Magnetic moments of AgCoRhF6 (P42nm)

The starting structure is that of LiNiRhF6 (P42nm), with Ni replaced by Co, and Li replaced by Ag.

VASP relaxed the atoms and the lattice in PBE+U, with PBE PAW potentials (F, Co, Rh_pv, Ag), a 520 eV cutoff, Gaussian smearing of 0.05 eV, U = 3.32 eV on Co d and 5×5×2 k-points along the computed cell's own vectors. r2SCAN was run once at that geometry, with no U, from the same starting spins. The spins are collinear and spin–orbit coupling is left out, so no moment has an orbital part. An atom's moment is the part within a sphere round it, so the atoms' moments needn't add up to the cell's. In a test, such moments on V to Ni lay typically 0.2 to 0.4 μB from measured ordered moments. In a test, a search of spin orders like the one below ended with antiparallel spins for three in four known antiferromagnets, and with parallel ones for seven in eight ferromagnets.

Computing times, on virtual CPUs of a shared Intel Xeon server
Method | k-points | Work | Runs | Total CPU time
PBE+U (VASP) | 5×5×2 | 1 cell of 18 atoms, relaxed | 3 | 2.1 h
r2SCAN (VASP) | 5×5×2 | 1 cell of 18 atoms, fixed geometry | 1 | 1.7 h
A total includes any relaxation, mostly from another method's geometry, and further runs for band edges, spin states, other properties or references, whose cells and meshes can differ.

The PBE+U formation energy is against the pure elements, each relaxed by the same method but with no U on Co. It includes the fitted corrections of Wang et al. (2021) that the Materials Project uses: −0.462 eV for each F and −1.638 eV for each Co. In a test on known compounds, such values lay typically 0.05 eV per atom from measured enthalpies, and over 0.18 in one case of ten. It doesn't show whether the crystal is stable against other compounds.

The crystal is tetragonal, P42nm (No. 102), with a = 5.013 Å, c = 9.917 Å. These and the sites are of the conventional cell, and the computed one has 18 atoms.

Element | Site | Position | Spin moment in PBE+U (μB) | Spin moment in r2SCAN (μB)
F | 4c | 0.1725, 0.8275, 0.4936 | 0.02 | 0.03
F | 4c | 0.2082, 0.7918, 0.1881 | 0.02 | 0.04
F | 4c | 0.2851, 0.2851, 0.3181 | 0.02 | 0.02
Co | 2a | 0, 0, 0.6693 | 2.79 | 2.71
Rh | 2a | 0, 0, 0.3320 | 0.03 | 0.06
Ag | 2a | 0, 0, 0.9991 | 0.01 | 0.02

Net spin moment of the 18-atom cell: PBE+U gives 6.00 μB, r2SCAN gives 6.00 μB
Formation energy: PBE+U gives −1.852 eV/atom
Volume: PBE+U gives 13.85 Å³ per atom

In PBE+U the state given has parallel spins, and a gap at the computed k-points. Its spins started with sizes of 4 μB on Co and 1 μB on Rh. The crystal was first relaxed from a start with parallel spins, and one other pattern of signs was then tried at that geometry. The first state is the one given. The other had antiparallel spins that cancel, and lay within 1 meV per atom of Co of it, above or below. So small a difference leaves the true order open. The relaxation kept the symmetry of the atoms and their starting spins. Any distortions of under 0.02 Å were then averaged out.